Relaxed structures from a DFT study of interstitial Li in Si2ON2 (Cmc21)

They can include metastable forms and reference structures, such as a clean host or a free molecule. Learned potentials proposed many of the starting structures, and made any amorphous part.

A periodic cell (LiN32O16Si32, charge -2, atomic moments summing to 0.3 μB), relaxed in r2SCAN:
81
Lattice="8.8846 -5.5009 0 -8.8846 -5.5009 0 0 -5.5009 -9.712" pbc="T T T"
O 4.468 -12.447 -9.695
O 0.067 -15.342 -9.54
O -4.422 -12.667 -9.503
O -0.007 -9.848 -9.521
N -2.533 -8.916 -9.07
N -2.442 -14.436 -9.014
N 2.625 -14.441 -9.001
N -6.902 -11.674 -8.991
N -1.953 -11.665 -9.017
N 1.936 -11.698 -9.001
N 6.988 -11.691 -9.017
N 2.487 -8.934 -8.996
Si -3.291 -9.056 -7.438
Si 6.041 -9.087 -7.35
Si -1.629 -11.751 -7.33
Si 1.575 -11.848 -7.316
Si 2.87 -9.074 -7.33
Si -5.532 -9.046 -7.26
Si -1.566 -6.376 -7.328
Si 1.632 -6.255 -7.311
O -0.041 -12.013 -7.081
O 4.457 -9.367 -7.125
O 0.04 -6.574 -7.08
N -2.465 -13.08 -6.592
N 2.494 -13.054 -6.61
N -6.774 -10.299 -6.556
N -2.135 -10.292 -6.557
N 1.975 -10.315 -6.588
N 6.919 -10.342 -6.597
N -2.513 -7.589 -6.595
N 2.501 -7.567 -6.572
O -4.701 -8.913 -5.627
Si -1.532 -10.13 -4.96
Si -5.793 -7.576 -4.989
Li -4.184 -10.484 -4.856
Si 1.644 -10.234 -4.909
Si -2.931 -7.441 -4.939
Si 2.867 -7.427 -4.908
Si 6.067 -7.441 -4.925
Si -1.571 -4.716 -4.936
Si 1.595 -4.638 -4.931
O 0.05 -9.871 -4.711
O 4.473 -7.022 -4.702
O -0.001 -4.392 -4.745
O -4.384 -6.858 -4.437
N -1.953 -11.652 -4.17
N 2.036 -11.721 -4.178
N 2.534 -8.935 -4.152
N 6.409 -8.944 -4.17
N -1.904 -6.216 -4.176
N -2.441 -8.926 -4.126
N 1.998 -6.16 -4.134
N -6.557 -8.877 -4.041
Si -2.84 -9.068 -2.473
Si 2.892 -9.077 -2.468
Si -7.24 -6.331 -2.527
Si -1.558 -6.33 -2.508
Si 1.597 -6.327 -2.465
Si 7.357 -6.308 -2.5
Si -2.83 -3.568 -2.486
Si 2.834 -3.563 -2.452
O 0.046 -12.117 -2.289
O -4.438 -9.419 -2.345
O 0.017 -6.651 -2.25
O 4.479 -9.357 -2.247
N 6.451 -7.558 -1.758
N -1.924 -10.315 -1.715
N 2.001 -10.334 -1.72
N -6.368 -7.564 -1.683
N -2.479 -7.564 -1.717
N 2.492 -7.579 -1.717
N -1.92 -4.821 -1.746
N 1.97 -4.833 -1.683
Si -1.592 -4.646 -0.053
Si -2.859 -1.903 -0.078
Si -2.843 -7.425 -0.045
Si 2.907 -7.432 -0.027
Si 1.569 -4.69 -0.023
Si 7.38 -4.681 -0.044
Si -7.212 -4.64 -0.021
Si 2.874 -1.922 -0.023

A periodic cell (LiN32O16Si32, charge -3), relaxed in r2SCAN:
81
Lattice="8.8846 -5.5009 0 -8.8846 -5.5009 0 0 -5.5009 -9.712" pbc="T T T"
Si -2.821 -12.82 -9.701
Si 2.802 -12.82 -9.702
Si -7.291 -10.138 -9.7
Si 7.273 -10.138 -9.701
Si -2.91 -7.389 -9.691
Si 2.892 -7.39 -9.69
O -0.009 -15.313 -9.544
Li 0.001 -13.097 -9.533
O -4.416 -12.527 -9.464
O 4.396 -12.524 -9.467
O -0.01 -9.674 -9.508
N -2.473 -14.363 -8.942
N 2.455 -14.362 -8.942
N -6.922 -11.637 -8.932
N -1.82 -11.639 -8.949
N 1.799 -11.639 -8.95
N 6.904 -11.636 -8.932
N -2.534 -8.893 -8.935
N 2.513 -8.893 -8.934
O -0.011 -13.152 -7.711
Si -1.176 -11.888 -7.254
Si 1.154 -11.89 -7.254
Si -2.884 -9.066 -7.251
Si 2.864 -9.067 -7.251
Si -6.086 -8.973 -7.252
Si 6.066 -8.974 -7.253
Si -1.596 -6.281 -7.255
Si 1.579 -6.28 -7.255
O -0.009 -6.582 -7.073
O -4.495 -9.254 -7.032
O 4.476 -9.258 -7.037
N -2.389 -13.001 -6.486
N 2.368 -13 -6.486
N -6.938 -10.275 -6.505
N -2.003 -10.311 -6.513
N 1.984 -10.312 -6.512
N 6.917 -10.276 -6.506
N -2.486 -7.534 -6.507
N 2.468 -7.533 -6.507
Si -1.593 -10.137 -4.874
Si 1.576 -10.137 -4.874
Si -6.024 -7.363 -4.857
Si 6.004 -7.361 -4.857
Si -2.833 -7.354 -4.819
Si 2.814 -7.354 -4.819
Si -1.583 -4.618 -4.822
Si 1.56 -4.617 -4.822
O -0.008 -9.879 -4.641
O -4.433 -7.049 -4.641
O 4.414 -7.046 -4.639
O -0.012 -4.214 -4.639
N -1.984 -11.627 -4.063
N 1.968 -11.627 -4.062
N -6.379 -8.878 -4.078
N -2.486 -8.88 -4.084
N 2.471 -8.879 -4.083
N 6.354 -8.878 -4.078
N -1.895 -6.124 -4.083
N 1.873 -6.125 -4.084
O -0.012 -7.648 -2.764
Si -2.823 -8.975 -2.404
Si 2.804 -8.975 -2.402
Si -1.176 -6.394 -2.432
Si 1.154 -6.394 -2.432
Si -7.304 -6.283 -2.408
Si 7.287 -6.282 -2.408
Si -2.885 -3.564 -2.397
Si 2.866 -3.565 -2.398
O -0.009 -12.081 -2.178
O -4.412 -9.254 -2.17
O 4.394 -9.248 -2.158
N -1.998 -4.804 -1.659
N 1.981 -4.801 -1.658
N -1.991 -10.288 -1.646
N 1.972 -10.288 -1.645
N -6.402 -7.529 -1.641
N -2.387 -7.503 -1.628
N 2.361 -7.503 -1.628
N 6.386 -7.529 -1.642
Si -1.572 -4.616 -0.02
Si 1.553 -4.617 -0.021

A periodic cell (LiN32O16Si32, charge -1), relaxed in r2SCAN:
81
Lattice="8.8846 -5.5009 0 -8.8846 -5.5009 0 0 -5.5009 -9.712" pbc="T T T"
Si -2.855 -12.853 -9.675
Si 2.836 -12.852 -9.676
Si -7.296 -10.15 -9.711
Si -1.572 -10.123 -9.695
Si 1.552 -10.123 -9.694
Si -2.898 -7.393 -9.692
Si 2.879 -7.393 -9.692
O -0.009 -15.284 -9.585
Li -0.01 -13.135 -9.519
O -0.01 -9.693 -9.513
O -4.433 -12.525 -9.449
O 4.414 -12.524 -9.45
N -2.48 -14.385 -8.953
N 2.463 -14.384 -8.952
N -1.819 -11.667 -8.981
N 1.799 -11.667 -8.98
N -6.952 -11.653 -8.946
N 6.934 -11.654 -8.946
N -2.548 -8.911 -8.95
N 2.527 -8.91 -8.949
O -0.011 -13.168 -7.718
Si -1.17 -11.909 -7.263
Si 1.15 -11.908 -7.262
Si -2.896 -9.089 -7.26
Si 2.877 -9.089 -7.259
Si -6.087 -8.997 -7.258
Si 6.068 -8.999 -7.259
Si -1.587 -6.306 -7.267
Si 1.569 -6.305 -7.267
O -4.501 -9.285 -7.028
O 4.482 -9.291 -7.035
O -0.009 -6.628 -7.047
N -2.384 -13.018 -6.509
N 2.363 -13.016 -6.509
N -6.954 -10.296 -6.515
N -1.989 -10.324 -6.532
N 1.97 -10.321 -6.531
N 6.936 -10.297 -6.516
N -2.505 -7.547 -6.523
N 2.488 -7.546 -6.524
Si -1.581 -10.14 -4.893
Si 1.562 -10.138 -4.893
Si -6.06 -7.362 -4.88
Si -2.892 -7.393 -4.858
Si 2.874 -7.392 -4.858
Si 6.041 -7.364 -4.88
Si -1.585 -4.634 -4.847
Si 1.566 -4.633 -4.846
O -0.01 -9.791 -4.612
O -4.47 -7.067 -4.635
O 4.452 -7.067 -4.633
O -0.01 -4.339 -4.575
N -1.948 -11.634 -4.081
N 1.93 -11.632 -4.08
N -6.411 -8.881 -4.093
N -2.502 -8.892 -4.093
N 2.481 -8.89 -4.091
N 6.391 -8.883 -4.094
N -1.966 -6.147 -4.087
N 1.947 -6.146 -4.086
Si -2.885 -9.035 -2.429
Si 2.864 -9.035 -2.428
Si -7.317 -6.281 -2.42
Si -1.594 -6.282 -2.415
Si 1.574 -6.281 -2.415
Si 7.297 -6.282 -2.42
Si -2.871 -3.526 -2.427
Si 2.851 -3.525 -2.426
O -0.01 -12.085 -2.151
O -4.46 -9.344 -2.184
O 4.44 -9.344 -2.184
O -0.01 -6.632 -2.118
N -1.993 -10.287 -1.661
N 1.973 -10.287 -1.66
N -6.399 -7.525 -1.653
N -2.496 -7.535 -1.651
N 2.476 -7.533 -1.651
N 6.379 -7.527 -1.653
N -1.958 -4.773 -1.667
N 1.937 -4.771 -1.667
Si 7.278 -4.651 0

A periodic cell (LiN32O16Si32, charge -3), relaxed in r2SCAN:
81
Lattice="8.8846 -5.5009 0 -8.8846 -5.5009 0 0 -5.5009 -9.712" pbc="T T T"
Si -1.159 -15.648 -9.68
Si 1.156 -15.646 -9.678
Si -2.849 -12.956 -9.697
Si 2.846 -12.955 -9.697
Si -1.597 -10.136 -9.698
Si 1.594 -10.135 -9.697
O -4.436 -12.635 -9.476
O 4.434 -12.636 -9.474
O -0.002 -9.833 -9.5
N -2.344 -14.405 -8.953
N 2.34 -14.403 -8.952
N -1.98 -11.639 -8.958
N 1.978 -11.638 -8.957
N -2.496 -8.889 -8.963
N 2.493 -8.888 -8.963
N -6.982 -11.657 -8.945
N 6.979 -11.657 -8.945
O 0.001 -15.575 -8.297
Si -1.595 -11.767 -7.281
Si 1.59 -11.766 -7.281
Si 6.099 -9.051 -7.312
Si -6.104 -9.05 -7.311
Si -2.911 -9.012 -7.297
Si 2.906 -9.011 -7.296
Si -1.512 -6.279 -7.292
Si 1.506 -6.276 -7.293
O -0.002 -11.996 -7.08
O -4.498 -9.314 -7.117
O 4.493 -9.315 -7.116
O -0.002 -6.77 -6.866
N -2.432 -13.049 -6.512
N 2.428 -13.047 -6.51
N -6.902 -10.321 -6.469
N -2.021 -10.275 -6.525
N 2.016 -10.274 -6.525
N 6.898 -10.321 -6.47
N -2.522 -7.522 -6.523
N 2.517 -7.52 -6.523
Si -2.929 -7.417 -4.852
Si 2.925 -7.417 -4.854
Si -1.575 -10.128 -4.847
Si 1.57 -10.127 -4.846
Si -6.111 -7.364 -4.823
Si 6.106 -7.365 -4.824
Si -1.609 -4.682 -4.832
Si 1.606 -4.681 -4.831
O -0.003 -9.692 -4.741
O -4.508 -7.082 -4.626
O 4.505 -7.083 -4.627
O -0.002 -4.473 -4.505
N -1.847 -11.637 -4.104
N 1.843 -11.635 -4.102
N -6.43 -8.897 -4.077
N -2.536 -8.914 -4.081
N 2.531 -8.912 -4.081
N 6.427 -8.898 -4.079
N -2.022 -6.172 -4.072
N 2.02 -6.171 -4.072
O -0.004 -2.151 -2.736
Si -2.847 -9.141 -2.371
Si 2.842 -9.14 -2.371
Si -7.722 -6.333 -2.403
Si -1.608 -6.336 -2.423
Si 1.606 -6.335 -2.423
Si 7.716 -6.335 -2.406
Li -0.002 -3.91 -2.433
Si -2.852 -3.474 -2.404
Si 2.847 -3.472 -2.403
O -4.475 -9.324 -2.16
O 4.471 -9.33 -2.168
O -0.001 -6.586 -2.243
N -2.494 -7.562 -1.661
N 2.494 -7.559 -1.661
N -6.482 -7.504 -1.658
N 6.475 -7.506 -1.659
N -1.884 -4.765 -1.695
N 1.88 -4.764 -1.695
N -1.952 -10.344 -1.637
N 1.946 -10.34 -1.635
Si -2.838 -1.835 -0.019
Si 2.835 -1.834 -0.019

A periodic cell (LiN32O16Si32, charge -2, atomic moments summing to 0.3 μB), relaxed in r2SCAN:
81
Lattice="8.8846 -5.5009 0 -8.8846 -5.5009 0 0 -5.5009 -9.712" pbc="T T T"
Si -2.888 -12.927 -9.689
Si 2.885 -12.925 -9.689
Si -1.592 -10.148 -9.681
Si 1.587 -10.147 -9.68
O -4.463 -12.599 -9.47
O 4.46 -12.599 -9.465
O -0.002 -9.848 -9.462
O -0.002 -15.252 -9.359
N -2.482 -14.417 -8.932
N 2.478 -14.414 -8.93
N -1.982 -11.653 -8.942
N 1.978 -11.652 -8.942
N -6.918 -11.641 -8.889
N 6.914 -11.643 -8.889
N -2.492 -8.897 -8.935
N 2.488 -8.895 -8.935
Si -1.588 -11.788 -7.263
Si 1.584 -11.787 -7.263
Si -6.043 -9.046 -7.265
Si -2.885 -9.048 -7.264
Si 2.881 -9.047 -7.264
Si 6.039 -9.047 -7.267
Si -1.579 -6.306 -7.246
Si 1.575 -6.305 -7.246
O -0.002 -12.085 -7.077
O -4.463 -9.368 -7.028
O 4.459 -9.368 -7.029
O -0.002 -6.638 -6.991
N -2.474 -13.047 -6.504
N 2.47 -13.045 -6.503
N -6.96 -10.289 -6.487
N -1.977 -10.29 -6.509
N 1.973 -10.289 -6.51
N 6.955 -10.291 -6.488
N -2.516 -7.544 -6.492
N 2.512 -7.542 -6.493
Si -1.558 -10.149 -4.817
Si 1.555 -10.147 -4.818
Si -6.093 -7.358 -4.805
Si -2.922 -7.424 -4.821
Si 2.919 -7.423 -4.822
Si 6.09 -7.359 -4.806
Si -1.6 -4.669 -4.817
Si 1.597 -4.669 -4.816
O -0.002 -9.665 -4.75
O -4.49 -7.089 -4.596
O 4.488 -7.088 -4.599
O -0.002 -4.478 -4.483
N -1.876 -11.641 -4.083
N 1.872 -11.639 -4.083
N -6.413 -8.903 -4.078
N -2.527 -8.919 -4.069
N 2.523 -8.917 -4.069
N 6.409 -8.905 -4.078
N -2.009 -6.17 -4.07
N 2.007 -6.169 -4.07
O -0.005 -2.187 -2.844
Si -2.879 -9.108 -2.386
Si 2.875 -9.109 -2.386
Si -7.794 -6.351 -2.394
Si 7.789 -6.353 -2.39
Si -1.601 -6.333 -2.413
Si 1.6 -6.332 -2.413
Li -0.002 -3.902 -2.409
Si -2.839 -3.474 -2.396
Si 2.833 -3.471 -2.395
O 4.481 -9.341 -2.15
O -0.001 -6.614 -2.221
O -4.486 -9.33 -2.144
N -1.874 -4.767 -1.679
N 1.87 -4.766 -1.679
N -1.973 -10.316 -1.642
N 1.965 -10.311 -1.641
N -2.509 -7.551 -1.648
N -6.5 -7.51 -1.645
N 2.51 -7.549 -1.648
N 6.489 -7.512 -1.645
Si -7.348 -4.677 -0.016
Si 7.346 -4.682 -0.018
Si -2.831 -1.868 -0.015
Si 2.826 -1.867 -0.016

A periodic cell (LiN32O16Si32, atomic moments summing to 0.5 μB), relaxed in r2SCAN:
81
Lattice="8.8846 -5.5009 0 -8.8846 -5.5009 0 0 -5.5009 -9.712" pbc="T T T"
Si -2.872 -12.912 -9.692
Si 2.868 -12.911 -9.692
Si -7.318 -10.159 -9.692
Si 7.314 -10.161 -9.693
Si -1.587 -10.143 -9.689
Si 1.583 -10.142 -9.688
O -0.002 -9.8 -9.496
O -0.002 -15.335 -9.418
O -4.44 -12.575 -9.447
O 4.436 -12.575 -9.445
N -1.947 -11.656 -8.952
N 1.944 -11.655 -8.951
N -2.488 -14.412 -8.933
N 2.483 -14.41 -8.932
N -6.943 -11.665 -8.925
N 6.94 -11.666 -8.926
N -2.514 -8.905 -8.95
N 2.51 -8.904 -8.949
Si -1.579 -11.796 -7.27
Si 1.575 -11.795 -7.27
Si -6.038 -9.054 -7.26
Si -2.894 -9.055 -7.273
Si 2.89 -9.054 -7.273
Si 6.034 -9.055 -7.261
Si -1.573 -6.32 -7.257
Si 1.569 -6.319 -7.257
O -0.002 -12.104 -7.042
O -4.466 -9.387 -7.022
O 4.461 -9.386 -7.022
O -0.002 -6.66 -7.005
N -2.484 -13.047 -6.512
N 2.48 -13.046 -6.512
N -6.976 -10.295 -6.501
N -1.969 -10.293 -6.521
N 1.964 -10.292 -6.521
N 6.971 -10.296 -6.501
N -2.521 -7.548 -6.507
N 2.517 -7.547 -6.507
Si -1.564 -10.142 -4.848
Si 1.56 -10.141 -4.848
Si -6.055 -7.381 -4.831
Si -2.904 -7.418 -4.833
Si 2.901 -7.418 -4.833
Si 6.051 -7.382 -4.832
Si -1.589 -4.667 -4.826
Si 1.585 -4.667 -4.826
O -0.002 -9.733 -4.684
O -4.474 -7.083 -4.586
O 4.471 -7.083 -4.587
O -0.002 -4.374 -4.455
N -1.883 -11.659 -4.1
N 1.879 -11.658 -4.1
N -6.41 -8.903 -4.075
N -2.513 -8.922 -4.078
N 2.509 -8.921 -4.078
N 6.407 -8.904 -4.075
N -1.978 -6.172 -4.081
N 1.976 -6.171 -4.081
Si -2.857 -9.099 -2.4
Si 2.853 -9.099 -2.4
Si -7.53 -6.342 -2.436
Si -1.591 -6.33 -2.417
Si 1.588 -6.329 -2.417
Si 7.523 -6.345 -2.436
Li -0.001 -3.791 -2.383
Si -2.89 -3.516 -2.406
Si 2.886 -3.515 -2.406
O -0.004 -1.895 -2.354
O 4.441 -9.397 -2.152
O -0.001 -6.612 -2.193
O -4.445 -9.393 -2.148
N -2.499 -7.562 -1.653
N 2.498 -7.56 -1.653
N -6.398 -7.512 -1.668
N 6.391 -7.513 -1.668
N -1.883 -4.761 -1.689
N 1.879 -4.76 -1.689
N -1.935 -10.332 -1.641
N 1.931 -10.331 -1.639
Si -2.873 -1.881 -0.004
Si 2.868 -1.88 -0.005

A periodic cell (LiN64O32Si64, charge +1), relaxed in r2SCAN:
161
Lattice="-8.8846 0 9.712 8.8846 0 9.712 -8.8846 11.0019 0" pbc="T T T"
N -6.39 7.57 0.755
Si -2.877 1.919 2.433
Si -1.583 4.67 2.434
Si -6.016 7.422 2.428
Si -7.317 10.173 2.432
O -4.443 7.09 2.672
O -8.885 9.85 2.681
N -1.94 0.686 3.179
N 1.94 0.685 3.179
N -2.513 3.437 3.179
N -6.941 6.183 3.189
N -6.383 8.937 3.177
Si -1.572 0.832 4.858
Si 1.572 0.831 4.858
Si -6.026 3.574 4.856
Si -2.883 3.581 4.861
Si -7.317 6.332 4.859
Si -1.573 6.327 4.854
Si -11.756 9.081 4.852
Si -6.013 9.081 4.852
O 0 1.159 5.098
O -4.456 3.91 5.108
O -8.884 6.661 5.117
O -4.442 9.404 5.099
N -6.389 2.064 5.608
N -2.507 2.07 5.608
N 2.507 2.069 5.608
N -6.976 4.806 5.617
N -1.947 4.818 5.606
N -6.381 7.567 5.607
N -2.5 7.567 5.604
N -10.827 10.321 5.606
N -6.943 10.32 5.606
Si -6.01 1.913 7.273
Si -2.867 1.922 7.285
Si 2.867 1.921 7.285
Si -7.306 4.674 7.29
Si -1.571 4.673 7.281
Si 1.571 4.673 7.282
Si -11.763 7.429 7.277
Si -6.006 7.428 7.277
Si -2.867 7.419 7.28
Si -10.456 10.173 7.281
Si -7.314 10.172 7.281
Si -1.572 10.167 7.275
O -4.443 1.603 7.534
O 4.443 1.6 7.534
O 0 4.345 7.521
O -4.439 7.092 7.528
O -8.885 9.841 7.526
O -8.885 4.322 7.668
N -6.939 0.678 8.035
N -1.942 0.681 8.035
N 1.942 0.679 8.035
N -6.395 3.421 8.047
N -2.501 3.435 8.037
N 2.501 3.434 8.038
N -10.83 6.184 8.034
N -6.938 6.183 8.035
N -1.94 6.183 8.037
N 1.941 6.182 8.037
N -11.389 8.932 8.035
N -6.381 8.932 8.036
N -2.497 8.931 8.034
Si -7.302 0.827 9.702
Si -1.572 0.824 9.709
Si 1.572 0.823 9.709
Si 7.303 0.828 9.701
Si -5.976 3.574 9.706
Si -2.851 3.582 9.713
Si 2.85 3.581 9.714
Si 5.975 3.574 9.705
Si -10.461 6.343 9.703
Si -7.308 6.342 9.703
Si -1.568 6.331 9.71
Si 1.568 6.33 9.71
Si -14.911 9.076 9.708
Si -11.769 9.083 9.707
Si -6.001 9.082 9.707
Si -2.858 9.077 9.707
Li -8.881 3.513 9.783
O -8.884 1.301 9.907
O 0 1.143 9.959
O -4.428 3.929 9.967
O 4.428 3.927 9.969
O -8.884 6.645 9.952
O 0 6.665 9.955
O -13.341 9.409 9.96
O -4.429 9.409 9.96
N -10.765 4.776 10.431
N -7.006 4.775 10.432
N -6.388 2.075 10.466
N -2.499 2.068 10.464
N 2.498 2.067 10.464
N 6.389 2.076 10.466
N -1.932 4.821 10.47
N 1.931 4.82 10.47
N -11.399 7.559 10.46
N -6.369 7.558 10.46
N -2.494 7.571 10.467
N -15.862 10.322 10.457
N -10.834 10.315 10.463
N -6.936 10.314 10.464
N -1.908 10.322 10.456
Si -6.007 1.918 12.146
Si -2.863 1.921 12.138
Si 2.863 1.92 12.138
Si -7.302 4.669 12.147
Si -1.569 4.675 12.144
Si 1.569 4.674 12.145
Si -11.76 7.425 12.138
Si -6.009 7.425 12.139
Si -2.868 7.422 12.139
Si -10.457 10.17 12.135
Si -7.314 10.169 12.135
Si -1.569 10.174 12.143
O -8.885 4.297 12.313
O -4.438 1.595 12.377
O 4.439 1.594 12.376
O 0 4.348 12.398
O -4.441 7.09 12.384
O -8.885 9.84 12.379
N -1.938 0.679 12.891
N 1.939 0.678 12.891
N -6.372 3.436 12.891
N -2.497 3.432 12.894
N 2.497 3.431 12.895
N -10.819 6.18 12.882
N -6.95 6.179 12.882
N -1.942 6.184 12.901
N -11.385 8.929 12.89
N -6.385 8.928 12.89
N -2.503 8.938 12.889
Si -1.57 0.823 14.563
Si 1.569 0.822 14.563
Si -6.002 3.58 14.573
Si -2.859 3.575 14.567
Si -7.311 6.327 14.567
Si -1.567 6.333 14.571
Si -11.756 9.078 14.563
Si -6.013 9.078 14.564
O 0 1.152 14.818
O -4.43 3.91 14.819
O -8.884 6.647 14.799
O -4.443 9.404 14.811
N -2.496 2.065 15.32
N -6.938 4.817 15.319
N -1.909 4.807 15.328
N -6.384 7.566 15.317
N -2.503 7.568 15.319
N -10.828 10.317 15.318
N -6.943 10.316 15.318
Si -2.875 1.913 16.985
Si -1.579 4.675 17.001
Si -6.017 7.418 16.993
Si -7.313 10.166 16.988
O -4.445 7.091 17.24
O -8.885 9.855 17.245
N -1.945 0.679 17.746
N -6.389 8.93 17.746
N -2.492 3.422 17.758

A periodic cell (LiN64O32Si64, charge -1), relaxed in r2SCAN:
161
Lattice="-8.8846 0 9.712 8.8846 0 9.712 -8.8846 11.0019 0" pbc="T T T"
N -6.384 7.566 0.751
Si -2.863 1.909 2.413
Si -1.572 4.657 2.416
Si -6.006 7.423 2.425
Si -7.314 10.166 2.434
O -4.435 7.082 2.671
O -8.885 9.833 2.707
N -1.942 0.676 3.189
N 1.943 0.675 3.189
N -2.501 3.423 3.175
N -6.938 6.18 3.179
N -6.368 8.93 3.187
Si -2.89 3.554 4.844
Si -1.576 0.811 4.86
Si 1.576 0.811 4.86
Si -6.03 3.554 4.863
Si -7.308 6.329 4.856
Si -1.593 6.302 4.851
Si -5.975 9.073 4.858
O 0 1.123 5.118
O -4.455 3.89 5.088
O -8.884 6.664 5.096
O -4.405 9.401 5.109
N -6.378 2.049 5.61
N -2.501 2.056 5.611
N 2.501 2.056 5.611
N -6.95 4.812 5.603
N -1.984 4.8 5.606
N -6.359 7.558 5.611
N -2.487 7.557 5.604
N -10.847 10.305 5.612
N -6.921 10.305 5.613
Si -6.043 1.856 7.294
Si -2.883 1.904 7.282
Si 2.884 1.904 7.282
Si -1.592 4.639 7.267
Si 1.592 4.639 7.267
Si -7.305 4.655 7.281
Li 0 7.034 7.265
Si -11.781 7.415 7.287
Si -5.988 7.415 7.287
Si -2.838 7.474 7.287
Si -10.461 10.161 7.282
Si -7.308 10.16 7.282
O -4.444 1.59 7.524
O 4.445 1.59 7.525
O 0 4.349 7.475
O -8.885 4.367 7.534
O -4.407 7.118 7.55
O -8.884 9.836 7.515
N -6.945 0.636 8.036
N -1.94 0.673 8.036
N 1.941 0.673 8.036
N -6.386 3.412 8.029
N -2.503 3.419 8.042
N 2.503 3.419 8.042
N -10.854 6.169 8.033
N -6.915 6.169 8.034
N -1.872 6.195 8.006
N 1.873 6.194 8.006
N -11.388 8.922 8.037
N -6.381 8.922 8.037
N -2.395 8.943 8.043
Si -7.323 0.808 9.674
Si -1.575 0.813 9.712
Si 1.576 0.813 9.712
Si 7.325 0.808 9.674
Si -11.745 3.554 9.7
Si -6.024 3.554 9.7
Si -2.88 3.562 9.715
Si 2.88 3.563 9.716
Si -10.464 6.323 9.703
Si -7.305 6.323 9.703
Si -1.584 6.326 9.719
Si 1.584 6.326 9.719
Si -14.935 9.095 9.678
Si -11.773 9.073 9.708
Si -5.997 9.073 9.708
Si -2.835 9.096 9.678
O -8.885 6.645 9.931
O 0 6.65 9.927
O -13.347 9.39 9.929
O -4.422 9.39 9.93
O 0 1.132 9.958
O -8.884 1.153 9.991
O -4.449 3.894 9.954
O 4.449 3.893 9.954
N -6.392 2.054 10.461
N -2.497 2.059 10.466
N 2.498 2.058 10.466
N 6.393 2.054 10.461
N -10.828 4.811 10.458
N -6.941 4.811 10.458
N -1.953 4.814 10.458
N 1.953 4.813 10.459
N -11.386 7.564 10.466
N -6.384 7.564 10.466
N -2.501 7.566 10.463
N -15.84 10.313 10.482
N -10.844 10.311 10.466
N -6.925 10.31 10.466
N -1.928 10.313 10.481
Si -6.021 1.909 12.126
Si -2.869 1.911 12.143
Si 2.87 1.911 12.143
Si -7.313 4.657 12.129
Si -1.578 4.669 12.138
Si 1.578 4.669 12.138
Si -11.749 7.424 12.143
Si -6.02 7.424 12.144
Si -2.878 7.423 12.137
Si -10.461 10.169 12.142
Si -7.309 10.169 12.142
Si -1.571 10.167 12.146
O -4.445 1.595 12.379
O 4.446 1.594 12.379
O -8.885 4.331 12.378
O 0 4.355 12.363
O -4.449 7.082 12.383
O -8.885 9.844 12.355
N -1.949 0.674 12.891
N 1.95 0.674 12.891
N -6.384 3.423 12.888
N -2.492 3.424 12.893
N 2.492 3.424 12.893
N -10.812 6.175 12.887
N -6.957 6.175 12.888
N -1.946 6.18 12.891
N -11.378 8.925 12.898
N -6.391 8.926 12.899
N -2.517 8.931 12.899
Si -1.557 0.816 14.576
Si 1.557 0.816 14.576
Si -5.994 3.554 14.556
Si -2.855 3.555 14.575
Si -7.291 6.302 14.563
Si -1.576 6.329 14.568
Si -11.695 9.104 14.593
Si -6.074 9.104 14.594
Si -2.909 9.074 14.569
O 0 1.248 14.742
O -4.429 3.89 14.8
O -4.48 9.401 14.822
O -8.884 6.529 14.891
N -2.506 2.049 15.322
N -6.9 4.8 15.319
N -1.934 4.812 15.315
N -6.397 7.557 15.316
N -2.525 7.558 15.323
N -10.74 10.314 15.317
N -7.03 10.314 15.317
O -8.886 8.758 16.611
Si -2.841 1.855 17.007
Si -1.58 4.655 16.993
Si -6.046 7.474 17
Si -10.04 10.054 16.968
Si -7.728 10.056 16.969
O -4.478 7.12 17.262
N -1.937 0.636 17.748
N -2.498 3.412 17.74
N -6.492 8.943 17.756
